Relaxed structures: LaAlO3

In LaAlO3, one La atom in 8 was replaced by Er or Ta. All runs used one cell of 40 atoms, in which the atoms and the lattice relaxed.

Er substituting for La in LaAlO3 (R-3c), 1 in 8, spin-polarized, relaxed in PBEsol:
{"group": "R32", "cell": {"a": 10.685, "c": 12.996}, "sites": [["Al", "6c", 0, 0, 0.2484], ["Al", "18f", 0.0023, 0.501, 0.7495], ["Er", "3a", 0, 0, 0], ["La", "3b", 0, 0, 0.5], ["La", "9d", 0, 0.4988, 0], ["La", "9e", 0, 0.4997, 0.5], ["O", "9d", 0, 0.2716, 0], ["O", "9d", 0, 0.7787, 0], ["O", "9e", 0, 0.2308, 0.5], ["O", "9e", 0, 0.7294, 0.5], ["O", "18f", 0.0621, 0.1647, 0.1648], ["O", "18f", 0.0631, 0.8957, 0.6671]]}

Er substituting for La in LaAlO3 (R-3c), 1 in 8, spin-polarized, relaxed in r2SCAN:
{"group": "R32", "cell": {"a": 10.713, "c": 13.053}, "sites": [["Al", "6c", 0, 0, 0.2482], ["Al", "18f", 0.0025, 0.501, 0.7495], ["Er", "3a", 0, 0, 0], ["La", "3b", 0, 0, 0.5], ["La", "9d", 0, 0.4986, 0], ["La", "9e", 0, 0.4997, 0.5], ["O", "9d", 0, 0.2697, 0], ["O", "9d", 0, 0.7777, 0], ["O", "9e", 0, 0.2328, 0.5], ["O", "9e", 0, 0.7311, 0.5], ["O", "18f", 0.0637, 0.1644, 0.1645], ["O", "18f", 0.065, 0.8974, 0.6672]]}

Ta substituting for La in LaAlO3 (R-3c), 1 in 8, spin-polarized, relaxed in PBEsol (doubtful: the result may have an error that comes from the set-up or the analysis):
{"group": "R3", "cell": {"a": 10.687, "c": 13.091}, "sites": [["Al", "3a", 0, 0, 0.5001], ["Al", "3a", 0, 0, 0.993], ["Al", "9b", 0.0063, 0.5021, 0.0015], ["Al", "9b", 0.1667, 0.3352, 0.8353], ["La", "3a", 0, 0, 0.7484], ["La", "9b", 0.0046, 0.4998, 0.2518], ["La", "9b", 0.1721, 0.3457, 0.0829], ["O", "9b", 0.0029, 0.7948, 0.2477], ["O", "9b", 0.0049, 0.7283, 0.7479], ["O", "9b", 0.0581, 0.8896, 0.9175], ["O", "9b", 0.0606, 0.3903, 0.9217], ["O", "9b", 0.0725, 0.1744, 0.4288], ["O", "9b", 0.1028, 0.436, 0.4198], ["O", "9b", 0.1597, 0.0521, 0.0877], ["O", "9b", 0.169, 0.102, 0.5875], ["Ta", "3a", 0, 0, 0.2021]]}

Ta substituting for La in LaAlO3 (R-3c), 1 in 8, spin-polarized, relaxed in r2SCAN (doubtful: the result may have an error that comes from the set-up or the analysis):
{"group": "R3", "cell": {"a": 10.719, "c": 13.112}, "sites": [["Al", "3a", 0, 0, 0.4994], ["Al", "3a", 0, 0, 0.995], ["Al", "9b", 0.0057, 0.5011, 0.0006], ["Al", "9b", 0.1667, 0.3358, 0.8356], ["La", "3a", 0, 0, 0.7488], ["La", "9b", 0.0043, 0.5007, 0.2509], ["La", "9b", 0.1709, 0.3424, 0.0831], ["O", "9b", 0.0003, 0.232, 0.7527], ["O", "9b", 0.0033, 0.7899, 0.2482], ["O", "9b", 0.004, 0.7299, 0.7486], ["O", "9b", 0.0588, 0.3889, 0.9208], ["O", "9b", 0.0595, 0.8915, 0.9182], ["O", "9b", 0.0704, 0.1708, 0.4242], ["O", "9b", 0.1582, 0.0524, 0.0895], ["O", "9b", 0.1683, 0.1009, 0.5864], ["Ta", "3a", 0, 0, 0.2117]]}
